Relaxed structures: TaN

In TaN, every N atom was replaced by C or As. Each began in the structure of TaN, and the atoms and the lattice relaxed within its symmetry.

TaN (P-62m), relaxed in PBE (VASP):
{"group": "P-62m", "cell": {"a": 5.231, "c": 2.924}, "sites": [["N", "3f", 0, 0.3924, 0], ["Ta", "1a", 0, 0, 0], ["Ta", "2d", "1/3", "2/3", 0.5]]}

TaN (P-62m), relaxed in PW91 (Quantum ESPRESSO):
{"group": "P-62m", "cell": {"a": 5.226, "c": 2.921}, "sites": [["N", "3f", 0, 0.3922, 0], ["Ta", "1a", 0, 0, 0], ["Ta", "2d", "1/3", "2/3", 0.5]]}

TaC (P-62m), relaxed in PBE (VASP):
{"group": "P-62m", "cell": {"a": 5.308, "c": 3.012}, "sites": [["C", "3f", 0, 0.4055, 0], ["Ta", "1a", 0, 0, 0], ["Ta", "2d", "1/3", "2/3", 0.5]]}

TaAs (P-62m), unstable to distortion according to a learned potential, relaxed in PBE (VASP):
{"group": "P-62m", "cell": {"a": 6.517, "c": 3.308}, "sites": [["As", "3f", 0, 0.3835, 0], ["Ta", "1a", 0, 0, 0], ["Ta", "2d", "1/3", "2/3", 0.5]]}

TaAs (P-62m), unstable to distortion according to a learned potential, relaxed in PW91 (Quantum ESPRESSO):
{"group": "P-62m", "cell": {"a": 6.512, "c": 3.308}, "sites": [["As", "3f", 0, 0.3835, 0], ["Ta", "1a", 0, 0, 0], ["Ta", "2d", "1/3", "2/3", 0.5]]}

TaC (P-62m), held on the lattice of TaN, relaxed in PBE (VASP):
{"group": "P-62m", "cell": {"a": 5.231, "c": 2.924}, "sites": [["C", "3f", 0, 0.4053, 0], ["Ta", "1a", 0, 0, 0], ["Ta", "2d", "1/3", "2/3", 0.5]]}
